Crystal record: AuGaS2 (I-42m)

This crystal was derived from AuGaSe2 (I-42m) by replacing Se by S.

How was it computed?
r2SCAN: meta-GGA DFT (our DFT code), gave the structure
HSE06: hybrid DFT (our DFT code), at the r2SCAN geometry
PBEsol: plane-wave DFT (our DFT code), relaxed for itself
SevenNet-l3i5: machine-learned potential, relaxed for itself

Computing times, on virtual CPUs of a shared AMD EPYC server
Method | k-points | One run
r2SCAN (our DFT code) | 4×4×4 | 36 s on 1 CPU
PBEsol (our DFT code) | 4×4×4 | 16 s on 1 CPU
r2SCAN+D3(BJ) (our DFT code) | 4×4×4 | 18 s on 1 CPU
TASK (GPAW) | 4×4×4 | not given
RS-DDH (VASP) | 3×3×3 | not given
HSE06 (our DFT code) | 3×3×3 | 50 s on 1 CPU
SevenNet-l3i5 | n/a | under 1 s on 1 CPU
One run is the wall time to compute the 8-atom cell from scratch, at fixed geometry with those k-points, plus any analysis of its bands, orbitals and charges, which differs between methods. One run of RS-DDH (VASP) leaves out the run for its permittivity.

The formation energy's elemental references include the S8 molecule.

Where are the atoms?
The crystal is tetragonal (I-42m). Its primitive cell in fractional coordinates:
a, b, c = 5.388, 5.388, 7.609 Å; α, β, γ = 110.74°, 110.74°, 90°
Ga 0.25 0.75 0.5
Ga 0.75 0.25 0.5
S 0.4394 0.4394 0.2924
S 0.5606 0.147 0.7076
S 0.853 0.853 0.2924
S 0.147 0.5606 0.7076
Au 0.8917 0.8917 0.7835
Au 0.1083 0.1083 0.2165

Ga has 4 S at 2.37 Å.

What does the calculation predict?
Property | r2SCAN | HSE06 | PBEsol | SevenNet-l3i5
Band gap (eV) | 2.12 | 2.85 | 1.86 | n/a
Formation energy (eV/atom) | −0.479 | n/a | −0.385 | −0.404
Volume per atom (Å³) | 23.90 | n/a | 23.15 | 24.82
Mean static permittivity | 8.8 | n/a | 9.8 | n/a
Bulk modulus (GPa) | n/a | n/a | 34 | 25
Harmonic-mean electron mass (m_e) | 0.924 | n/a | 1.135 | n/a

In r2SCAN the gap is indirect; the valence edge is mainly S p and Au d; the conduction edge is mainly Ga s and S p.

What is known of its stability?
At 0 K, r2SCAN finds no imaginary vibration at the zone centre.